Crystal record: Na2CrI6O18 (P-1)

The starting structure is that of Tl2TiI6O18 (R-3), with Ti replaced by Cr, and Tl replaced by Na.

VASP relaxed the atoms and the lattice in PBE+U, with PBE PAW potentials (O, Na_pv, Cr_pv, I), a 520 eV cutoff, Gaussian smearing of 0.05 eV, U = 3.7 eV on Cr d and 3×3×3 k-points along the computed cell's own vectors. r2SCAN was run once at that geometry, with no U, from the same starting spins. Its potential for Cr has the 3p shell in the core. The spins are collinear and spin–orbit coupling is left out, so no moment has an orbital part. An atom's moment is the part within a sphere round it, so the atoms' moments needn't add up to the cell's. In a test, such moments on V to Ni lay typically 0.2 to 0.4 μB from measured ordered moments.

Computing times, on virtual CPUs of a shared Intel Xeon server
Method | k-points | Work | Runs | Total CPU time
PBE+U (VASP) | 3×3×3 | 1 cell of 27 atoms, relaxed | 16 | 6.5 h
r2SCAN (VASP) | 3×3×3 | 1 cell of 27 atoms, fixed geometry | 1 | 82 min
A total includes any relaxation, mostly from another method's geometry, and further runs for band edges, spin states, other properties or references, whose cells and meshes can differ.

The PBE+U formation energy is against the pure elements, each relaxed by the same method but with no U on Cr. It includes the fitted corrections of Wang et al. (2021) that the Materials Project uses: −0.687 eV for each O and −1.999 eV for each Cr. In a test on known compounds, such values lay typically 0.05 eV per atom from measured enthalpies, and over 0.18 in one case of ten. It doesn't show whether the crystal is stable against other compounds.

The crystal is triclinic, P-1 (No. 2), with a = 7.417 Å, b = 7.469 Å, c = 7.561 Å, α = 96.5°, β = 95.4°, γ = 95.5°. These and the sites are of the conventional cell, and the computed one has 27 atoms.

Element | Site | Position | Spin moment in PBE+U (μB) | Spin moment in r2SCAN (μB)
O | 2i | 0.3164, 0.3264, 0.5705 | −0.02 | −0.01
O | 2i | 0.3226, 0.5488, 0.3192 | −0.06 | −0.07
O | 2i | 0.5616, 0.3022, 0.3250 | 0.00 | 0.01
O | 2i | 0.6307, 0.7132, 0.0721 | 0.00 | 0.00
O | 2i | 0.7070, 0.0797, 0.6371 | 0.00 | 0.00
O | 2i | 0.0688, 0.6383, 0.7122 | 0.00 | 0.00
O | 2i | 0.0838, 0.0783, 0.6856 | 0.00 | 0.00
O | 2i | 0.0793, 0.6781, 0.0898 | 0.00 | 0.00
O | 2i | 0.6933, 0.0817, 0.0751 | 0.00 | 0.00
Na | 2i | 0.2131, 0.2006, 0.2059 | 0.00 | 0.00
Cr | 1h | 1/2, 1/2, 1/2 | 2.13 | 2.06
I | 2i | 0.3327, 0.1338, 0.7187 | 0.00 | 0.00
I | 2i | 0.1342, 0.7134, 0.3322 | 0.01 | 0.01
I | 2i | 0.7173, 0.3284, 0.1407 | 0.01 | 0.01

Net spin moment of the 27-atom cell: PBE+U gives 2.00 μB, r2SCAN gives 2.00 μB
Formation energy: PBE+U gives −1.116 eV/atom
Volume: PBE+U gives 15.26 Å³ per atom

In PBE+U the state given has parallel spins, and a gap at the computed k-points. Its spins started with sizes of 4 μB on Cr. The crystal was relaxed from a start with parallel spins. No other order was tried, so the true one is left open. While the symmetry was kept, the lowest of these states had partly filled d levels and no gap. So it was relaxed again with no symmetry, which lets the d orbitals fill otherwise. That lowered it by 8 meV per atom, and gave the structure and values here. The orders weren't compared again. Any distortions of under 0.02 Å were then averaged out. The crystal started in the space group R-3 and ended in P-1. That change may belong to this one state at 0 K, and need not be seen in a sample.